Crystal record: TaNbV2CN3 (P4mm)

This crystal was modelled from TaNb3CN3 (P4mm; itself made from NbN by substitution) by replacing 66.7% of the Nb by W in an ordered pattern, then replacing W by V.

Method
We optimised the atoms and lattice with plane-wave LDA in VASP, keeping the symmetry. For comparison we relaxed it with the machine-learned potential PET-OMat-S.

Computing times, on virtual CPUs of a shared server
Method | k-points | One run
LDA (VASP) | 13×13×4 | 2.5 min on 1 CPU
r2SCAN (VASP) | 13×13×4 | 2.7 min on 2 CPUs
PET-OMat-S | n/a | under 1 s on 1 CPU
One run is the wall time to compute the 8-atom cell from scratch, at fixed geometry with those k-points, plus any analysis of its bands, orbitals and charges, which differs between methods.

The density of states is a broadened average over interpolated bands, and can be 20% or more from the value at the Fermi level itself. The formation energy's elemental references include diamond-cubic C.

Properties
Property | Method and value
Formation energy (eV/atom) | LDA gives −1.159, PET-OMat-S gives −0.860
Volume per atom (Å³) | LDA gives 9.55, PET-OMat-S gives 10.09
Bulk modulus (GPa) | PET-OMat-S gives 282
Density of states at E_F (states/eV per atom) | LDA gives 0.60

It has no band gap in LDA, and the states at the Fermi level are mainly V d.

Stability
At 0 K, PET-OMat-S finds it unstable, with imaginary vibration in a supercell of 32 atoms (down to 115i cm⁻¹).

Structure
The crystal is tetragonal (P4mm). Its primitive cell in fractional coordinates:
a, b, c = 2.982, 2.982, 8.593 Å; α, β, γ = 90°, 90°, 90°
C 0 0 0.5041
N 0 0 0.0079
N 0.5 0.5 0.7456
N 0.5 0.5 0.2458
Nb 0 0 0.7551
V 0.5 0.5 0.4975
V 0.5 0.5 0.9858
Ta 0 0 0.2582